Relaxed structures: Y3PdZn2

In Y3PdZn2, every Zn atom was replaced by Mg, Ga, Ag or Cd. Each began in the structure of Y3PdZn2, and the atoms and the lattice relaxed within its symmetry.

Y3PdZn2 (P4/mmm), relaxed in mBEEF (VASP):
{"group": "P4/mmm", "cell": {"a": 3.556, "c": 10.593}, "sites": [["Pd", "1d", 0.5, 0.5, 0.5], ["Y", "1a", 0, 0, 0], ["Y", "2g", 0, 0, 0.3393], ["Zn", "2h", 0.5, 0.5, 0.1658]]}

Y3PdMg2 (P4/mmm), relaxed in mBEEF (VASP):
{"group": "P4/mmm", "cell": {"a": 3.668, "c": 11.274}, "sites": [["Mg", "2h", 0.5, 0.5, 0.1723], ["Pd", "1d", 0.5, 0.5, 0.5], ["Y", "1a", 0, 0, 0], ["Y", "2g", 0, 0, 0.3538]]}

Y3PdMg2 (P4/mmm), relaxed in HSE06 (our DFT code):
{"group": "P4/mmm", "cell": {"a": 3.635, "c": 11.578}, "sites": [["Mg", "2h", 0.5, 0.5, 0.1744], ["Pd", "1d", 0.5, 0.5, 0.5], ["Y", "1a", 0, 0, 0], ["Y", "2g", 0, 0, 0.356]]}

Y3PdGa2 (P4/mmm), relaxed in PBEsol (our DFT code):
{"group": "P4/mmm", "cell": {"a": 3.509, "c": 10.51}, "sites": [["Ga", "2h", 0.5, 0.5, 0.1692], ["Pd", "1d", 0.5, 0.5, 0.5], ["Y", "1a", 0, 0, 0], ["Y", "2g", 0, 0, 0.3388]]}

Y3PdGa2 (P4/mmm), relaxed in mBEEF (VASP):
{"group": "P4/mmm", "cell": {"a": 3.563, "c": 10.595}, "sites": [["Ga", "2h", 0.5, 0.5, 0.1687], ["Pd", "1d", 0.5, 0.5, 0.5], ["Y", "1a", 0, 0, 0], ["Y", "2g", 0, 0, 0.3393]]}

Y3PdGa2 (P4/mmm), relaxed in HSE06 (our DFT code):
{"group": "P4/mmm", "cell": {"a": 3.547, "c": 10.704}, "sites": [["Ga", "2h", 0.5, 0.5, 0.1692], ["Pd", "1d", 0.5, 0.5, 0.5], ["Y", "1a", 0, 0, 0], ["Y", "2g", 0, 0, 0.3396]]}

Y3PdAg2 (P4/mmm), relaxed in mBEEF (VASP):
{"group": "P4/mmm", "cell": {"a": 3.574, "c": 10.878}, "sites": [["Ag", "2h", 0.5, 0.5, 0.1693], ["Pd", "1d", 0.5, 0.5, 0.5], ["Y", "1a", 0, 0, 0], ["Y", "2g", 0, 0, 0.3425]]}

Y3PdAg2 (P4/mmm), relaxed in HSE06 (our DFT code):
{"group": "P4/mmm", "cell": {"a": 3.595, "c": 10.838}, "sites": [["Ag", "2h", 0.5, 0.5, 0.1692], ["Pd", "1d", 0.5, 0.5, 0.5], ["Y", "1a", 0, 0, 0], ["Y", "2g", 0, 0, 0.3426]]}

Y3PdCd2 (P4/mmm), relaxed in mBEEF (VASP):
{"group": "P4/mmm", "cell": {"a": 3.635, "c": 11.147}, "sites": [["Cd", "2h", 0.5, 0.5, 0.1713], ["Pd", "1d", 0.5, 0.5, 0.5], ["Y", "1a", 0, 0, 0], ["Y", "2g", 0, 0, 0.3497]]}

Y3PdCd2 (P4/mmm), relaxed in HSE06 (our DFT code):
{"group": "P4/mmm", "cell": {"a": 3.616, "c": 11.337}, "sites": [["Cd", "2h", 0.5, 0.5, 0.1717], ["Pd", "1d", 0.5, 0.5, 0.5], ["Y", "1a", 0, 0, 0], ["Y", "2g", 0, 0, 0.3514]]}

Y3PdAg2 (P4/mmm), held on the lattice of Y3PdZn2, relaxed in mBEEF (VASP):
{"group": "P4/mmm", "cell": {"a": 3.556, "c": 10.595}, "sites": [["Ag", "2h", 0.5, 0.5, 0.1696], ["Pd", "1d", 0.5, 0.5, 0.5], ["Y", "1a", 0, 0, 0], ["Y", "2g", 0, 0, 0.3419]]}

Y3PdAg2 (P4/mmm), held on the lattice of Y3PdZn2, relaxed in HSE06 (our DFT code):
{"group": "P4/mmm", "cell": {"a": 3.563, "c": 10.658}, "sites": [["Ag", "2h", 0.5, 0.5, 0.1698], ["Pd", "1d", 0.5, 0.5, 0.5], ["Y", "1a", 0, 0, 0], ["Y", "2g", 0, 0, 0.3417]]}
